Relaxed structures: InGa3P2Sb2

In InGa3P2Sb2, a fraction x of the P atoms was replaced by As. Every composition used one cell of 16 atoms with 4 of these sites, and the atoms and the lattice relaxed.

InGa3P2Sb2 (P-4m2), relaxed in HSE06 (VASP):
{"group": "P-4m2", "cell": {"a": 4.174, "c": 11.83}, "sites": [["Ga", "1b", 0.5, 0.5, 0], ["Ga", "2e", 0, 0, 0.267], ["In", "1c", 0.5, 0.5, 0.5], ["P", "2g", 0, 0.5, 0.6257], ["Sb", "2g", 0, 0.5, 0.1332]]}

InGa3P2Sb2 (P-4m2), relaxed in PBEsol (VASP):
{"group": "P-4m2", "cell": {"a": 4.161, "c": 11.776}, "sites": [["Ga", "1b", 0.5, 0.5, 0], ["Ga", "2e", 0, 0, 0.2676], ["In", "1c", 0.5, 0.5, 0.5], ["P", "2g", 0, 0.5, 0.6259], ["Sb", "2g", 0, 0.5, 0.1334]]}

In2Ga6AsP3Sb4 (Fmm2), relaxed in PBEsol (VASP):
{"group": "Fmm2", "cell": {"a": 8.353, "b": 8.372, "c": 23.663}, "sites": [["As", "4a", 0, 0, 0.5634], ["Ga", "8c", 0, 0.2425, 0.1177], ["Ga", "8c", 0, 0.2475, 0.3832], ["Ga", "8d", 0.247, 0, 0.7505], ["In", "8d", 0.2458, 0, 0.9983], ["P", "4a", 0, 0, 0.0627], ["P", "8b", 0.25, 0.25, 0.4361], ["Sb", "4a", 0, 0, 0.3156], ["Sb", "4a", 0, 0, 0.8179], ["Sb", "8b", 0.25, 0.25, 0.1844]]}

In2Ga6AsP3Sb4 (Fmm2), relaxed in r2SCAN (VASP):
{"group": "Fmm2", "cell": {"a": 8.387, "b": 8.399, "c": 23.754}, "sites": [["As", "4a", 0, 0, 0.5635], ["Ga", "8c", 0, 0.2429, 0.118], ["Ga", "8c", 0, 0.2479, 0.3828], ["Ga", "8d", 0.2473, 0, 0.7505], ["In", "8d", 0.246, 0, 0.9985], ["P", "4a", 0, 0, 0.0628], ["P", "8b", 0.25, 0.25, 0.4361], ["Sb", "4a", 0, 0, 0.3156], ["Sb", "4a", 0, 0, 0.8176], ["Sb", "8b", 0.25, 0.25, 0.1844]]}

InGa3AsPSb2 (I212121), relaxed in PBEsol (VASP):
{"group": "I2_12_12_1", "cell": {"a": 5.941, "b": 5.942, "c": 23.766}, "sites": [["As", "4c", 0, 0.25, 0.6857], ["Ga", "4b", 0.25, 0.006, 0.5], ["Ga", "8d", 0.245, 0.4901, 0.1316], ["In", "4a", 0.2414, 0, 0.25], ["P", "4c", 0, 0.25, 0.1863], ["Sb", "4c", 0, 0.25, 0.4332], ["Sb", "4c", 0, 0.25, 0.9355]]}

In2Ga6As3PSb4 (Fmm2), relaxed in PBEsol (VASP):
{"group": "Fmm2", "cell": {"a": 8.433, "b": 8.45, "c": 23.885}, "sites": [["As", "4a", 0, 0, 0.9348], ["As", "8b", 0.25, 0.25, 0.064], ["Ga", "8c", 0, 0.2471, 0.7505], ["Ga", "8d", 0.2428, 0, 0.381], ["Ga", "8d", 0.2475, 0, 0.12], ["In", "8c", 0, 0.2454, 0.4983], ["P", "4a", 0, 0, 0.4352], ["Sb", "4a", 0, 0, 0.1867], ["Sb", "4a", 0, 0, 0.6843], ["Sb", "8b", 0.25, 0.25, 0.3157]]}

In2Ga6As3PSb4 (Fmm2), relaxed in r2SCAN (VASP):
{"group": "Fmm2", "cell": {"a": 8.459, "b": 8.468, "c": 23.95}, "sites": [["As", "4a", 0, 0, 0.9348], ["As", "8b", 0.25, 0.25, 0.0641], ["Ga", "8c", 0, 0.2475, 0.7505], ["Ga", "8d", 0.2431, 0, 0.3808], ["Ga", "8d", 0.2478, 0, 0.1202], ["In", "8c", 0, 0.2456, 0.4984], ["P", "4a", 0, 0, 0.4352], ["Sb", "4a", 0, 0, 0.1865], ["Sb", "4a", 0, 0, 0.6845], ["Sb", "8b", 0.25, 0.25, 0.3156]]}

InGa3As2Sb2 (P-4m2), relaxed in HSE06 (VASP):
{"group": "P-4m2", "cell": {"a": 4.251, "c": 12.048}, "sites": [["As", "2g", 0, 0.5, 0.6297], ["Ga", "1b", 0.5, 0.5, 0], ["Ga", "2e", 0, 0, 0.2587], ["In", "1c", 0.5, 0.5, 0.5], ["Sb", "2g", 0, 0.5, 0.1292]]}

InGa3As2Sb2 (P-4m2), relaxed in PBEsol (VASP):
{"group": "P-4m2", "cell": {"a": 4.241, "c": 12.002}, "sites": [["As", "2g", 0, 0.5, 0.63], ["Ga", "1b", 0.5, 0.5, 0], ["Ga", "2e", 0, 0, 0.2587], ["In", "1c", 0.5, 0.5, 0.5], ["Sb", "2g", 0, 0.5, 0.1291]]}

InGa3As2Sb2 (P-4m2), relaxed in r2SCAN (VASP):
{"group": "P-4m2", "cell": {"a": 4.251, "c": 12.037}, "sites": [["As", "2g", 0, 0.5, 0.6301], ["Ga", "1b", 0.5, 0.5, 0], ["Ga", "2e", 0, 0, 0.2584], ["In", "1c", 0.5, 0.5, 0.5], ["Sb", "2g", 0, 0.5, 0.1291]]}
